Crystal record: In2Ga5As2Sb5 (Cm)

The starting structure is that of GaSb (F-43m), with 2/7 of the Ga replaced by In and 2/7 of the Sb replaced by As in one ordered arrangement.

PBEsol: plane-wave DFT (VASP), gave the structure
PET-OMat-S: machine-learned potential, relaxed for itself

Computing times, on virtual CPUs of a shared server
Method | k-points | One run
PBEsol (VASP) | 6×6×3 | 3.8 min on 4 CPUs
PET-OMat-S | n/a | under 1 s on 1 CPU
One run is the wall time to compute the 14-atom cell from scratch, at fixed geometry with those k-points, plus any analysis of its bands, orbitals and charges, which differs between methods.

The crystal is monoclinic (Cm). Its primitive cell in fractional coordinates:
a, b, c = 4.317, 9.608, 10.573 Å; α, β, γ = 111.1°, 90°, 102.98°
Ga 0.0094 0.0187 0.0049
Ga 0.7144 0.4287 0.1251
Ga 0.2969 0.5938 0.8774
Ga 0.8544 0.7089 0.5704
Ga 0.4129 0.8258 0.2704
As 0.5748 0.1497 0.9815
As 0.28 0.5601 0.0986
In 0.5722 0.1443 0.7305
In 0.1377 0.2754 0.4231
Sb 0.1553 0.3107 0.6962
Sb 0.7173 0.4345 0.3773
Sb 0.865 0.73 0.828
Sb 0.4237 0.8474 0.529
Sb 0.986 0.9721 0.2375

Property | Method and value
Formation energy (eV/atom) | PBEsol gives −0.124, PET-OMat-S gives −0.152
Volume per atom (Å³) | PBEsol gives 28.36, PET-OMat-S gives 29.85
Bulk modulus (GPa) | PET-OMat-S gives 43

It has no band gap in PBEsol.

At 0 K, PET-OMat-S finds no imaginary vibration in a supercell of 56 atoms.